Relaxed structures: Zr2Pt2GeSi

In Zr2Pt2GeSi, one Pt atom in 8 (next to 1 Ge, 3 Si and 4 Zr) was replaced by Ag or Au. All runs used one cell of 24 atoms, in which the atoms and the lattice relaxed.

Ag substituting for Pt (next to 1 Ge, 3 Si and 4 Zr) in Zr2Pt2GeSi (R3m), 1 in 8, spin-polarized, relaxed in PBE (VASP):
{"group": "R3m", "cell": {"a": 8.741, "c": 21.395}, "sites": [["Ag", "3a", 0, 0, 0.8762], ["Ge", "3a", 0, 0, 0.7495], ["Ge", "9b", 0.1674, 0.3347, 0.0834], ["Pt", "3a", 0, 0, 0.3728], ["Pt", "9b", 0.0005, 0.5002, 0.8767], ["Pt", "9b", 0.1672, 0.3344, 0.7065], ["Si", "3a", 0, 0, 0.2504], ["Si", "9b", 0.005, 0.5025, 0.2504], ["Zr", "3a", 0, 0, 0.0009], ["Zr", "3a", 0, 0, 0.4999], ["Zr", "9b", 0.0004, 0.5002, 0], ["Zr", "9b", 0.1685, 0.337, 0.8331]]}

Au substituting for Pt (next to 1 Ge, 3 Si and 4 Zr) in Zr2Pt2GeSi (R3m), 1 in 8, spin-polarized, relaxed in PBE (VASP):
{"group": "R3m", "cell": {"a": 8.743, "c": 21.414}, "sites": [["Au", "3a", 0, 0, 0.8765], ["Ge", "3a", 0, 0, 0.7485], ["Ge", "9b", 0.1671, 0.3342, 0.0835], ["Pt", "3a", 0, 0, 0.3728], ["Pt", "9b", 0, 0.5, 0.8769], ["Pt", "9b", 0.1669, 0.3339, 0.7063], ["Si", "3a", 0, 0, 0.2502], ["Si", "9b", 0.0066, 0.5033, 0.2506], ["Zr", "3a", 0, 0, 0.0014], ["Zr", "3a", 0, 0, 0.4997], ["Zr", "9b", 0.0009, 0.5004, 0.0001], ["Zr", "9b", 0.1688, 0.3376, 0.833]]}
